Relaxed structures: NbWSi2C4

In NbWSi2C4, every Nb atom was replaced by V, Mo or Ta. Each began in the structure of NbWSi2C4, and the atoms and the lattice relaxed within its symmetry.

NbWSi2C4 (P3m1), relaxed in PBEsol (Quantum ESPRESSO):
{"group": "P3m1", "cell": {"a": 3.133, "c": 11.044}, "sites": [["C", "1a", 0, 0, 0.7569], ["C", "1b", "1/3", "2/3", 0.028], ["C", "1b", "1/3", "2/3", 0.4785], ["C", "1c", "2/3", "1/3", 0.2523], ["Nb", "1b", "1/3", "2/3", 0.674], ["Si", "1b", "1/3", "2/3", 0.1993], ["Si", "1c", "2/3", "1/3", 0.4267], ["W", "1a", 0, 0, 0.9362]]}

NbWSi2C4 (P3m1), relaxed in r2SCAN-L (VASP):
{"group": "P3m1", "cell": {"a": 3.145, "c": 11.102}, "sites": [["C", "1a", 0, 0, 0.7569], ["C", "1b", "1/3", "2/3", 0.0295], ["C", "1b", "1/3", "2/3", 0.4775], ["C", "1c", "2/3", "1/3", 0.2523], ["Nb", "1b", "1/3", "2/3", 0.6736], ["Si", "1b", "1/3", "2/3", 0.1993], ["Si", "1c", "2/3", "1/3", 0.426], ["W", "1a", 0, 0, 0.9369]]}

VWSi2C4 (P3m1), relaxed in r2SCAN (VASP):
{"group": "P3m1", "cell": {"a": 3.101, "c": 10.718}, "sites": [["C", "1a", 0, 0, 0.7383], ["C", "1b", "1/3", "2/3", 0.0247], ["C", "1b", "1/3", "2/3", 0.4895], ["C", "1c", "2/3", "1/3", 0.2563], ["Si", "1b", "1/3", "2/3", 0.201], ["Si", "1c", "2/3", "1/3", 0.436], ["V", "1b", "1/3", "2/3", 0.6787], ["W", "1a", 0, 0, 0.9274]]}

VWSi2C4 (P3m1), relaxed in PBEsol (Quantum ESPRESSO):
{"group": "P3m1", "cell": {"a": 3.091, "c": 10.681}, "sites": [["C", "1a", 0, 0, 0.7378], ["C", "1b", "1/3", "2/3", 0.0238], ["C", "1b", "1/3", "2/3", 0.4908], ["C", "1c", "2/3", "1/3", 0.2566], ["Si", "1b", "1/3", "2/3", 0.2009], ["Si", "1c", "2/3", "1/3", 0.4367], ["V", "1b", "1/3", "2/3", 0.6789], ["W", "1a", 0, 0, 0.9265]]}

VWSi2C4 (P3m1), relaxed in r2SCAN-L (VASP):
{"group": "P3m1", "cell": {"a": 3.101, "c": 10.754}, "sites": [["C", "1a", 0, 0, 0.7382], ["C", "1b", "1/3", "2/3", 0.0259], ["C", "1b", "1/3", "2/3", 0.4891], ["C", "1c", "2/3", "1/3", 0.2565], ["Si", "1b", "1/3", "2/3", 0.2011], ["Si", "1c", "2/3", "1/3", 0.4357], ["V", "1b", "1/3", "2/3", 0.678], ["W", "1a", 0, 0, 0.9275]]}

MoWSi2C4 (P3m1), relaxed in r2SCAN (VASP):
{"group": "P3m1", "cell": {"a": 3.098, "c": 11.071}, "sites": [["C", "1a", 0, 0, 0.7565], ["C", "1b", "1/3", "2/3", 0.0291], ["C", "1b", "1/3", "2/3", 0.48], ["C", "1c", "2/3", "1/3", 0.2527], ["Mo", "1b", "1/3", "2/3", 0.672], ["Si", "1b", "1/3", "2/3", 0.1997], ["Si", "1c", "2/3", "1/3", 0.4272], ["W", "1a", 0, 0, 0.9349]]}

MoWSi2C4 (P3m1), relaxed in PBEsol (Quantum ESPRESSO):
{"group": "P3m1", "cell": {"a": 3.084, "c": 11.05}, "sites": [["C", "1a", 0, 0, 0.7563], ["C", "1b", "1/3", "2/3", 0.0287], ["C", "1b", "1/3", "2/3", 0.4812], ["C", "1c", "2/3", "1/3", 0.2531], ["Mo", "1b", "1/3", "2/3", 0.6715], ["Si", "1b", "1/3", "2/3", 0.1995], ["Si", "1c", "2/3", "1/3", 0.4275], ["W", "1a", 0, 0, 0.9341]]}

MoWSi2C4 (P3m1), relaxed in r2SCAN-L (VASP):
{"group": "P3m1", "cell": {"a": 3.095, "c": 11.123}, "sites": [["C", "1a", 0, 0, 0.757], ["C", "1b", "1/3", "2/3", 0.0304], ["C", "1b", "1/3", "2/3", 0.4793], ["C", "1c", "2/3", "1/3", 0.2528], ["Mo", "1b", "1/3", "2/3", 0.6709], ["Si", "1b", "1/3", "2/3", 0.1997], ["Si", "1c", "2/3", "1/3", 0.4267], ["W", "1a", 0, 0, 0.9352]]}

TaWSi2C4 (P3m1), relaxed in r2SCAN (VASP):
{"group": "P3m1", "cell": {"a": 3.152, "c": 11.043}, "sites": [["C", "1a", 0, 0, 0.7548], ["C", "1b", "1/3", "2/3", 0.0283], ["C", "1b", "1/3", "2/3", 0.4789], ["C", "1c", "2/3", "1/3", 0.2526], ["Si", "1b", "1/3", "2/3", 0.1993], ["Si", "1c", "2/3", "1/3", 0.4267], ["Ta", "1b", "1/3", "2/3", 0.6746], ["W", "1a", 0, 0, 0.9368]]}

TaWSi2C4 (P3m1), relaxed in PBEsol (Quantum ESPRESSO):
{"group": "P3m1", "cell": {"a": 3.138, "c": 11.019}, "sites": [["C", "1a", 0, 0, 0.7546], ["C", "1b", "1/3", "2/3", 0.0278], ["C", "1b", "1/3", "2/3", 0.4797], ["C", "1c", "2/3", "1/3", 0.2528], ["Si", "1b", "1/3", "2/3", 0.1994], ["Si", "1c", "2/3", "1/3", 0.4272], ["Ta", "1b", "1/3", "2/3", 0.6743], ["W", "1a", 0, 0, 0.9361]]}

TaWSi2C4 (P3m1), relaxed in r2SCAN-L (VASP):
{"group": "P3m1", "cell": {"a": 3.15, "c": 11.087}, "sites": [["C", "1a", 0, 0, 0.755], ["C", "1b", "1/3", "2/3", 0.0295], ["C", "1b", "1/3", "2/3", 0.4785], ["C", "1c", "2/3", "1/3", 0.2527], ["Si", "1b", "1/3", "2/3", 0.1994], ["Si", "1c", "2/3", "1/3", 0.4263], ["Ta", "1b", "1/3", "2/3", 0.6737], ["W", "1a", 0, 0, 0.937]]}

VWSi2C4 (P3m1), held on the lattice of NbWSi2C4, relaxed in r2SCAN (VASP):
{"group": "P3m1", "cell": {"a": 3.147, "c": 11.064}, "sites": [["C", "1a", 0, 0, 0.741], ["C", "1b", "1/3", "2/3", 0.0235], ["C", "1b", "1/3", "2/3", 0.4896], ["C", "1c", "2/3", "1/3", 0.2553], ["Si", "1b", "1/3", "2/3", 0.1997], ["Si", "1c", "2/3", "1/3", 0.4354], ["V", "1b", "1/3", "2/3", 0.6797], ["W", "1a", 0, 0, 0.9278]]}

VWSi2C4 (P3m1), held on the lattice of NbWSi2C4, relaxed in PBEsol (Quantum ESPRESSO):
{"group": "P3m1", "cell": {"a": 3.133, "c": 11.044}, "sites": [["C", "1a", 0, 0, 0.7407], ["C", "1b", "1/3", "2/3", 0.0227], ["C", "1b", "1/3", "2/3", 0.491], ["C", "1c", "2/3", "1/3", 0.2557], ["Si", "1b", "1/3", "2/3", 0.1995], ["Si", "1c", "2/3", "1/3", 0.436], ["V", "1b", "1/3", "2/3", 0.6796], ["W", "1a", 0, 0, 0.9268]]}

VWSi2C4 (P3m1), held on the lattice of NbWSi2C4, relaxed in r2SCAN-L (VASP):
{"group": "P3m1", "cell": {"a": 3.145, "c": 11.102}, "sites": [["C", "1a", 0, 0, 0.7408], ["C", "1b", "1/3", "2/3", 0.0246], ["C", "1b", "1/3", "2/3", 0.4893], ["C", "1c", "2/3", "1/3", 0.2554], ["Si", "1b", "1/3", "2/3", 0.1998], ["Si", "1c", "2/3", "1/3", 0.4351], ["V", "1b", "1/3", "2/3", 0.6791], ["W", "1a", 0, 0, 0.9278]]}
